Relaxed structures: Al6As5Sb

One point defect at a time was put into Al6As5Sb: Al vacancy (next to 3 As and 1 Sb); Sb-on-Al antisite (next to 4 As); Al interstitial. The perfect cell has 24 atoms. Its lattice was held, and the atoms relaxed.

Al6As5Sb (started in C222), relaxed in SCAN+rVV10 (VASP):
{"group": "P2", "cell": {"a": 5.746, "b": 5.75, "c": 9.078, "beta": 108.45}, "sites": [["Al", "1b", 0, 0.2435, 0.5], ["Al", "1d", 0.5, 0.7561, 0.5], ["Al", "2e", 0.1515, 0.7375, 0.8246], ["Al", "2e", 0.3276, 0.2626, 0.1753], ["As", "1a", 0, 0.4999, 0], ["As", "2e", 0.168, 0.0001, 0.3355], ["As", "2e", 0.3297, 0.5001, 0.6598], ["Sb", "1c", 0.5, 0.9997, 0]]}

A neutral Al vacancy (next to 3 As and 1 Sb) in Al6As5Sb (C222), 24-atom cell, relaxed in r2SCAN (our DFT code):
23
Lattice="5.7567 0 5.7585 -5.7567 0 5.7585 2.8783 -8.6471 0" pbc="T T T"
Al 1.484 -7.107 1.493
Al 1.329 -1.553 1.51
As -0.029 -0.022 2.839
As 0.024 -5.712 2.924
As 2.871 -2.958 2.889
Al -1.355 -1.522 4.227
Al -1.475 -7.136 4.291
Al 4.273 -1.448 4.263
Al 1.528 -4.408 4.397
Sb 5.525 -8.332 5.559
As 5.684 -2.902 5.738
As 2.96 -5.87 5.833
As -2.866 -5.705 5.767
As 0.038 -2.929 5.755
Sb -2.87 -0.053 5.786
Al -1.394 -4.356 7.221
Al 4.32 -4.356 7.199
Al 1.388 -1.439 7.197
Al 1.533 -7.211 7.298
As 0.1 -5.753 8.639
As 2.873 -2.891 8.593
As 0.025 -0.027 8.692
Al 1.434 -4.297 10.088

A neutral Al vacancy (next to 3 As and 1 Sb) in Al6As5Sb (C222), 24-atom cell, relaxed in PBEsol (our DFT code):
23
Lattice="5.7572 0 5.7563 -5.7572 0 5.7563 2.8786 -8.6233 0" pbc="T T T"
Al 1.448 -7.15 1.458
Al 1.323 -1.526 1.527
As 2.894 -8.606 2.901
As 0.041 -5.71 2.917
As 2.87 -2.949 2.89
Al -1.332 -1.546 4.223
Al -1.457 -7.113 4.31
Al 4.25 -1.413 4.255
Al 1.579 -4.443 4.396
Sb 5.353 -8.141 5.39
As 5.672 -2.856 5.739
As 3.066 -5.935 5.797
As -2.877 -5.692 5.777
As 0.059 -2.976 5.763
Sb -2.837 -0.059 5.8
Al 4.334 -4.349 7.193
Al 1.386 -1.408 7.153
Al 1.537 -7.132 7.307
Al -1.382 -4.391 7.267
As 2.867 -2.873 8.563
As 0.029 0 8.686
As 0.039 -5.829 8.759
Al 1.424 -4.272 10.079

A neutral Al vacancy (next to 3 As and 1 Sb) in Al6As5Sb (C222), 24-atom cell, relaxed in SCAN+rVV10 (VASP):
23
Lattice="5.7465 0 5.75 -5.7465 0 5.75 2.8732 -8.611 0" pbc="T T T"
Al 1.459 -7.112 1.465
Al 1.322 -1.536 1.516
As 0.039 -5.697 2.919
As 2.865 -2.946 2.885
As -0.012 -0.006 2.863
Al -1.337 -1.54 4.22
Al -1.458 -7.104 4.298
Al 4.246 -1.42 4.251
Al 1.562 -4.422 4.389
Sb 5.393 -8.169 5.439
As 5.663 -2.866 5.731
As 3.023 -5.899 5.817
As -2.866 -5.68 5.761
As 0.056 -2.955 5.755
Sb -2.841 -0.058 5.789
Al -1.386 -4.37 7.239
Al 4.325 -4.339 7.191
Al 1.382 -1.412 7.159
Al 1.535 -7.15 7.303
As 2.863 -2.871 8.561
As 0.065 -5.787 8.705
As 0.031 -0.012 8.683
Al 1.424 -4.268 10.068

A neutral Sb-on-Al antisite (next to 4 As) in Al6As5Sb (C222), 24-atom cell, relaxed in r2SCAN (our DFT code):
24
Lattice="5.7567 0 5.7585 -5.7567 0 5.7585 2.8783 -8.6471 0" pbc="T T T"
Al 1.495 -7.19 1.459
Al 1.383 -1.457 1.459
As -0.135 -5.841 2.707
As 3.014 -2.806 2.707
As 0 0 2.879
Al 4.303 -7.178 4.247
Al -1.544 -7.102 4.245
Al -1.425 -1.469 4.247
Al 4.423 -1.545 4.245
Sb 1.439 -4.324 4.345
Sb -0.006 -8.559 5.737
Sb 2.884 -0.088 5.737
As -2.903 -5.745 5.761
As 5.781 -2.902 5.761
As 3.048 -5.887 5.908
As -0.169 -2.76 5.908
Al -1.443 -4.378 7.167
Al 4.322 -4.269 7.167
Al 1.513 -7.158 7.325
Al 1.365 -1.489 7.325
As 0.008 -5.716 8.651
As 2.871 -2.931 8.651
As 0 0 8.693
Al 1.439 -4.324 10.112

A neutral Sb-on-Al antisite (next to 4 As) in Al6As5Sb (C222), 24-atom cell, relaxed in PBEsol (our DFT code):
24
Lattice="5.7572 0 5.7563 -5.7572 0 5.7563 2.8786 -8.6233 0" pbc="T T T"
Al 1.491 -7.176 1.461
Al 1.387 -1.447 1.461
As -0.131 -5.807 2.703
As 3.01 -2.817 2.703
As 0 0 2.881
Al 4.302 -7.155 4.244
Al -1.54 -7.08 4.238
Al -1.423 -1.469 4.244
Al 4.419 -1.544 4.238
Sb 1.439 -4.312 4.349
Sb 0.002 -8.531 5.735
Sb 2.876 -0.092 5.735
As -2.91 -5.743 5.755
As 5.789 -2.88 5.755
As 3.052 -5.854 5.907
As -0.173 -2.77 5.907
Al -1.446 -4.395 7.162
Al 4.325 -4.228 7.162
Al 1.516 -7.13 7.324
Al 1.362 -1.493 7.324
As 0.012 -5.701 8.654
As 2.867 -2.922 8.654
As 0 0 8.685
Al 1.439 -4.312 10.114

A neutral Sb-on-Al antisite (next to 4 As) in Al6As5Sb (C222), 24-atom cell, relaxed in SCAN+rVV10 (VASP):
24
Lattice="5.7465 0 5.75 -5.7465 0 5.75 2.8732 -8.611 0" pbc="T T T"
Al 1.489 -7.158 1.462
Al 1.384 -1.453 1.462
As -0.145 -5.811 2.699
As 3.018 -2.8 2.699
As 0 0 2.875
Al -1.544 -7.066 4.24
Al 4.292 -7.143 4.238
Al -1.418 -1.468 4.238
Al 4.417 -1.545 4.24
Sb 1.437 -4.306 4.336
Sb -0.003 -8.524 5.727
Sb 2.877 -0.087 5.727
As -2.902 -5.724 5.753
As 5.775 -2.887 5.753
As 3.045 -5.856 5.902
As -0.172 -2.755 5.902
Al -1.439 -4.372 7.154
Al 4.313 -4.239 7.154
Al 1.513 -7.127 7.315
Al 1.36 -1.484 7.315
As 0.011 -5.693 8.639
As 2.863 -2.919 8.639
As 0 0 8.683
Al 1.437 -4.306 10.1

A neutral Al interstitial in Al6As5Sb (C222), 24-atom cell, relaxed in r2SCAN (our DFT code):
25
Lattice="5.7567 0 5.7585 -5.7567 0 5.7585 2.8783 -8.6471 0" pbc="T T T"
Al 0 0 0.001
Al 1.405 -7.048 1.575
Al 1.473 -1.599 1.575
As -0.009 -5.574 2.883
As 2.887 -3.073 2.883
As 0 0 2.861
Al -1.411 -7.057 4.172
Al 4.239 -7.092 4.219
Al -1.36 -1.555 4.219
Al 4.29 -1.59 4.172
Al 1.439 -4.324 4.415
As -2.881 -5.754 5.746
As 5.76 -2.893 5.746
Sb 5.69 -8.643 5.759
As 2.883 -5.748 5.776
As -0.005 -2.899 5.776
Sb -2.811 -0.004 5.759
Al -1.405 -4.367 7.148
Al 4.284 -4.28 7.148
Al 1.527 -7.105 7.301
Al 1.352 -1.542 7.301
As 0.012 -5.718 8.634
As 2.866 -2.929 8.634
As 0 0 8.658
Al 1.439 -4.324 10.085

A neutral Al interstitial in Al6As5Sb (C222), 24-atom cell, relaxed in PBEsol (our DFT code):
25
Lattice="5.7572 0 5.7563 -5.7572 0 5.7563 2.8786 -8.6233 0" pbc="T T T"
Al 1.382 -7.021 1.59
Al 1.496 -1.602 1.59
As 0 0 2.845
As -0.011 -5.51 2.876
As 2.89 -3.113 2.876
Al -1.396 -7.019 4.149
Al 4.274 -1.604 4.149
Al 4.245 -7.081 4.211
Al -1.366 -1.543 4.211
Al 1.439 -4.312 4.443
As -2.888 -5.769 5.741
As 5.767 -2.854 5.741
Sb 0.059 -8.618 5.755
As 2.891 -5.749 5.778
As -0.012 -2.875 5.778
Sb 2.82 -0.006 5.755
Al -1.398 -4.381 7.124
Al 4.277 -4.243 7.124
Al 1.529 -7.091 7.309
Al 1.35 -1.532 7.309
As 0.018 -5.698 8.637
As 2.861 -2.925 8.637
As 0 0 8.673
Al 1.439 -4.312 10.097
Al 0 0 11.507

A neutral Al interstitial in Al6As5Sb (C222), 24-atom cell, relaxed in SCAN+rVV10 (VASP):
25
Lattice="5.7465 0 5.75 -5.7465 0 5.75 2.8732 -8.611 0" pbc="T T T"
Al 0 0 -0.001
Al 1.4 -7.016 1.578
Al 1.473 -1.595 1.578
As -0.01 -5.54 2.876
As 2.883 -3.071 2.876
As 0 0 2.856
Al 4.227 -7.063 4.211
Al -1.405 -7.024 4.158
Al 4.278 -1.587 4.158
Al -1.354 -1.548 4.211
Al 1.437 -4.306 4.41
As -2.877 -5.738 5.736
As 5.75 -2.873 5.736
Sb 5.678 -8.61 5.75
As 2.879 -5.725 5.768
As -0.005 -2.886 5.768
Sb -2.804 -0.001 5.75
Al -1.402 -4.355 7.133
Al 4.275 -4.256 7.133
Al 1.524 -7.071 7.296
Al 1.349 -1.54 7.296
As 0.01 -5.692 8.626
As 2.863 -2.919 8.626
As 0 0 8.646
Al 1.437 -4.306 10.075
